Relaxed structures: AlN

Films of AlN with (110) faces were cut to different thicknesses. Each has the bulk's composition, and bare surfaces. The in-plane lattice was held at the bulk's, and all atoms relaxed.

The (110) surface of AlN (F-43m), 4.6 Å film, relaxed in r2SCAN (VASP):
6
Lattice="4.3671 0 0 0 3.088 0 0 0 16.0954" pbc="T T F"
N 3.197 0 6.511
Al 2.319 1.544 6.665
Al 4.318 0 8.048
N 1.027 1.544 8.048
Al 2.319 1.544 9.431
N 3.197 0 9.585

The (110) surface of AlN (F-43m), 4.6 Å film, relaxed in PBE+D3 (SIESTA):
6
Lattice="4.3896 0 0 0 3.1039 0 0 0 16.0954" pbc="T T F"
N 3.232 0 6.46
Al 2.325 1.552 6.646
Al 4.324 0 8.048
N 1.023 1.552 8.048
Al 2.325 1.552 9.45
N 3.232 0 9.636

The (110) surface of AlN (F-43m), 6.2 Å film, relaxed in r2SCAN (VASP):
8
Lattice="4.3671 0 0 0 3.088 0 0 0 17.6431" pbc="T T F"
N 3.197 0 6.524
Al 2.332 1.544 6.712
Al 4.342 0 7.984
N 1.046 1.544 8.046
N 3.23 0 9.597
Al 2.158 1.544 9.659
Al 0.149 0 10.932
N 1.014 1.544 11.119

The (110) surface of AlN (F-43m), 6.2 Å film, relaxed in PBE+D3 (SIESTA):
8
Lattice="4.3896 0 0 0 3.1039 0 0 0 17.6431" pbc="T T F"
N 3.233 0 6.468
Al 2.341 1.552 6.69
Al 4.354 0 7.977
N 1.047 1.552 8.043
N 3.242 0 9.6
Al 2.159 1.552 9.666
Al 0.146 0 10.953
N 1.038 1.552 11.175

The (110) surface of AlN (F-43m), 7.7 Å film, relaxed in r2SCAN (VASP):
10
Lattice="4.3671 0 0 0 3.088 0 0 0 19.1908" pbc="T T F"
N 3.207 0 6.525
Al 2.34 1.544 6.699
Al 4.34 0 8.007
N 1.05 1.544 8.041
N 3.259 0 9.595
Al 2.16 1.544 9.595
N 1.05 1.544 11.15
Al 4.34 0 11.184
Al 2.34 1.544 12.492
N 3.207 0 12.666

The (110) surface of AlN (F-43m), 7.7 Å film, relaxed in PBE+D3 (SIESTA):
10
Lattice="4.3896 0 0 0 3.1039 0 0 0 19.1908" pbc="T T F"
N 3.244 0 6.466
Al 2.35 1.552 6.674
Al 4.354 0 7.996
N 1.051 1.552 8.031
N 3.272 0 9.595
Al 2.166 1.552 9.595
Al 4.354 0 11.195
N 1.051 1.552 11.16
Al 2.35 1.552 12.517
N 3.244 0 12.725

The (110) surface of AlN (F-43m), 9.3 Å film, relaxed in r2SCAN (VASP):
12
Lattice="4.3671 0 0 0 3.088 0 0 0 20.7385" pbc="T T F"
N 3.21 0 6.528
Al 2.344 1.544 6.705
Al 4.348 0 8.003
N 1.056 1.544 8.045
N 3.257 0 9.592
Al 2.162 1.544 9.614
Al 4.346 0 11.125
N 1.073 1.544 11.147
N 3.239 0 12.693
Al 2.164 1.544 12.735
Al 0.161 0 14.034
N 1.027 1.544 14.211

The (110) surface of AlN (F-43m), 9.3 Å film, relaxed in PBE+D3 (SIESTA):
12
Lattice="4.3896 0 0 0 3.1039 0 0 0 20.7385" pbc="T T F"
N 3.247 0 6.464
Al 2.354 1.552 6.675
Al 4.362 0 7.988
N 1.057 1.552 8.032
N 3.27 0 9.586
Al 2.17 1.552 9.61
Al 4.365 0 11.129
N 1.075 1.552 11.153
N 3.252 0 12.706
Al 2.167 1.552 12.751
Al 0.159 0 14.064
N 1.053 1.552 14.274
